Relaxed structures: HfNiGeSi

Films of HfNiGeSi with (010) faces were cut to different thicknesses. Each has the bulk's composition, and bare surfaces. Indices refer to the conventional cell of the ordered crystal (P21/m). On the hexagonal axes of the simpler crystal in which Si and Ge aren't told apart, (010) is of the type {11-20}. The in-plane lattice was held at the bulk's, and all atoms relaxed.

The (010) surface of HfNiGeSi (P21/m), 3.7 Å film, relaxed in PBEsol (GPAW):
8
Lattice="6.4035 -0.0006 0 -0.0014 5.518 0 0 0 14.8344" pbc="T T F"
Ni 1.588 2.84 6.417
Ge 3.78 3.623 6.388
Si 5.887 2.034 6.49
Hf 1.499 5.507 6.767
Hf 4.903 0.01 8.067
Si 0.515 3.484 8.344
Ge 2.622 1.894 8.446
Ni 4.814 2.677 8.417

The (010) surface of HfNiGeSi (P21/m), 5.5 Å film, relaxed in PBEsol (GPAW):
12
Lattice="6.4035 -0.0006 0 -0.0014 5.518 0 0 0 16.6687" pbc="T T F"
Ni 1.604 2.763 6.499
Si 5.945 1.902 6.562
Ge 3.65 3.882 6.58
Hf 1.44 5.501 6.753
Hf 4.995 0.006 8.334
Ge 2.714 1.7 8.334
Ni 4.8 2.754 8.334
Si 0.544 3.503 8.334
Hf 1.44 5.501 9.916
Si 5.945 1.902 10.107
Ge 3.65 3.882 10.088
Ni 1.604 2.763 10.17

The (010) surface of HfNiGeSi (P21/m), 7.3 Å film, relaxed in PBEsol (GPAW):
16
Lattice="6.4035 -0.0006 0 -0.0014 5.518 0 0 0 18.5031" pbc="T T F"
Ni 1.671 2.795 6.547
Ge 3.715 3.922 6.51
Si 6.054 1.889 6.595
Hf 1.509 5.478 6.699
Hf 4.981 0.029 8.301
Ni 4.803 2.758 8.257
Ge 2.692 1.662 8.404
Si 0.564 3.578 8.37
Si 5.838 1.939 10.134
Ge 3.71 3.855 10.099
Ni 1.599 2.76 10.246
Hf 1.421 5.488 10.202
Hf 4.893 0.039 11.804
Si 0.348 3.629 11.908
Ge 2.687 1.595 11.993
Ni 4.731 2.723 11.957
